Computed properties of LiCuZn2 (P63/mmc)

This crystal was built from MgCuZn2 (P63/mmc) by replacing Mg by Li.

The geometry is from r2SCAN (our DFT code, 500 eV cutoff) under symmetry constraints. Values from PBEsol (our DFT code) and the machine-learned potential PET-MAD-S 1.6 follow a separate relaxation.

Computing times, on virtual CPUs of a shared AMD EPYC server
Method | k-points | One run
r2SCAN (our DFT code) | 10×10×5 | 31 s on 1 CPU
r2SCAN (GPAW) | 10×10×5 | not given
PBEsol (our DFT code) | 10×10×5 | 15 s on 1 CPU
HLE17 (VASP) | 10×10×5 | not given
HSE06 (our DFT code) | 8×8×4 | 34 s on 4 CPUs
PET-MAD-S 1.6 | n/a | under 1 s on 1 CPU
One run is the wall time to compute the 8-atom cell from scratch, at fixed geometry with those k-points, plus any analysis of its bands, orbitals and charges, which differs between methods.

A machine-learned potential finds that this structure, once disturbed, distorts and gains at least 18 meV per atom. The density of states is a broadened average over interpolated bands, and can be 20% or more from the value at the Fermi level itself.

The crystal is hexagonal (P63/mmc). Its primitive cell in POSCAR format:
LiCuZn2
1.0
4.1463 0 0
-2.0732 3.5908 0
0 0 7.7844
Li Cu Zn
2 2 4
Direct
0.3333 0.6667 0.25
0.6667 0.3333 0.75
0 0 0
0 0 0.5
0.3333 0.6667 0.5849
0.6667 0.3333 0.4151
0.6667 0.3333 0.0849
0.3333 0.6667 0.9151

At 0 K, PBEsol finds no imaginary vibration at the zone centre, though PET-MAD-S 1.6 finds it unstable, with imaginary vibration at the zone centre (down to 36i cm⁻¹).

Property | Method and value
Formation energy (eV/atom) | r2SCAN gives −0.060, PBEsol gives −0.045, PET-MAD-S 1.6 gives −0.083
Volume per atom (Å³) | r2SCAN gives 14.49, PBEsol gives 14.25, PET-MAD-S 1.6 gives 14.43
Bulk modulus (GPa) | PBEsol gives 71, PET-MAD-S 1.6 gives 62
Density of states at E_F (states/eV per atom) | r2SCAN gives 0.38, PBEsol gives 0.39
Highest phonon at Γ (cm⁻¹) | PBEsol gives 396, PET-MAD-S 1.6 gives 407

It has no band gap in r2SCAN. It has none in HSE06 either.